Sc4SiSeS2 (I-4m2)

Sc4SiSeS2 was modelled from Sc4SiSe3 (I4/mmm) by replacing 66.7% of the Se by S in an ordered pattern.

How was it computed?
r2SCAN: meta-GGA DFT, gave the structure
PBEsol: plane-wave DFT, relaxed for itself
PET-OMat-S: machine-learned potential, relaxed for itself

Computing times, on virtual CPUs of a shared AMD EPYC server
Method | k-points | One run
r2SCAN | 10×10×10 | 2.3 min on 1 CPU
PBEsol | 10×10×10 | 63 s on 1 CPU
PET-OMat-S | n/a | under 1 s on 1 CPU
One run is the wall time to compute the 8-atom cell from scratch, at fixed geometry with those k-points, plus any analysis of its bands, orbitals and charges, which differs between methods.

The formation energy's elemental references include the S8 molecule. The density of states is a broadened average over interpolated bands, and can be 20% or more from the value at the Fermi level itself.

Where are the atoms?
The crystal is tetragonal (I-4m2). Its primitive cell in POSCAR format:
Sc4SiSeS2
1.0
-2.6693 2.6693 5.3615
2.6693 -2.6693 5.3615
2.6693 2.6693 -5.3615
Si Sc S Se
1 4 2 1
Direct
0 0 0
0.5068 0.0068 0.5
0.9932 0.4932 0.5
0.2447 0.2447 0
0.7553 0.7553 0
0.5 0.5 0
0.75 0.25 0.5
0.25 0.75 0.5

What is known of its stability?
At 0 K, PBEsol finds no imaginary vibration at the zone centre. Its r2SCAN energy of mixing from Sc4SiSe3 and Sc4SiS3 in the I4/mmm structure is +11 meV/atom.

What does the calculation predict?
Formation energy (eV/atom): r2SCAN gives −1.770, PBEsol gives −1.645, PET-OMat-S gives −1.543
Volume per atom (Å³): r2SCAN gives 19.10, PBEsol gives 18.38, PET-OMat-S gives 19.17
Bulk modulus (GPa): r2SCAN gives 93, PBEsol gives 96, PET-OMat-S gives 86
Density of states within 0.4 eV of E_F (states/eV per atom): r2SCAN gives 0.37, PBEsol gives 0.38
Shear modulus (GPa): r2SCAN gives 62, PBEsol gives 61, PET-OMat-S gives 54
Debye temperature from elasticity (K): r2SCAN gives 499, PBEsol gives 490, PET-OMat-S gives 465

It has no band gap in r2SCAN, and the states at the Fermi level are mainly Sc d.